Sc2GaAl (Fm-3m)

The starting structure is a calculated one from the Alexandria database (agm002135321).

How was it computed?
r2SCAN: meta-GGA DFT (our DFT code), gave the structure
HSE06: hybrid DFT (our DFT code), relaxed for itself
PBEsol: plane-wave DFT (our DFT code), relaxed for itself
RPA@r2SCAN: random-phase approximation (VASP), at the r2SCAN geometry

Computing times, on virtual CPUs of a shared AMD EPYC server
Method | k-points | One run
r2SCAN (our DFT code) | 10×10×10 | 26 s on 1 CPU
r2SCAN (GPAW) | 10×10×10 | not given
PBEsol (our DFT code) | 10×10×10 | 15 s on 1 CPU
r2SCAN (our DFT code, second run) | 10×10×10 | 13 s on 1 CPU
MS-B86bl (VASP) | 10×10×10 | not given
HSE06 (our DFT code) | 8×8×8 | 26 s on 4 CPUs
RPA@r2SCAN (VASP) | n/a | not given
One run is the wall time to compute the 4-atom cell from scratch, at fixed geometry with those k-points, plus any analysis of its bands, orbitals and charges, which differs between methods. The RPA's time for a cell covers about twenty starts of its program, on the primitive cell and several k-meshes, which count as one run.

The RPA's numerical error is about 5 meV per atom in a crystal with a clear gap and 15 in one without, or at times three times that, so it doesn't resolve smaller differences. HSE06 tends to make a metal's bands too wide and its moments too large, so a GGA is often nearer to measurement. The density of states is a broadened average over interpolated bands, and can be 20% or more from the value at the Fermi level itself.

What does the calculation predict?
Formation energy (eV/atom): r2SCAN gives −0.553, HSE06 gives −0.551, PBEsol gives −0.539, RPA@r2SCAN gives −0.511
Volume per atom (Å³): r2SCAN gives 18.92, HSE06 gives 18.95, PBEsol gives 18.44
Bulk modulus (GPa): HSE06 gives 77, PBEsol gives 82
Density of states at E_F (states/eV per atom): r2SCAN gives 0.41, HSE06 gives 0.29, PBEsol gives 0.44
Shear modulus (GPa): HSE06 gives 41, PBEsol gives 38
Highest phonon at Γ (cm⁻¹): HSE06 gives 283, PBEsol gives 285

It has no band gap in r2SCAN, and the states at the Fermi level are mainly Sc d. It has none in HSE06 either.

What is known of its stability?
At 0 K, PBEsol finds no imaginary vibration at the zone centre.

Where are the atoms?
Cubic, Fm-3m (No. 225), with a = 6.714 Å
Al 4b (0, 0, 1/2)
Sc 8c (1/4, 1/4, 1/4)
Ga 4a (0, 0, 0)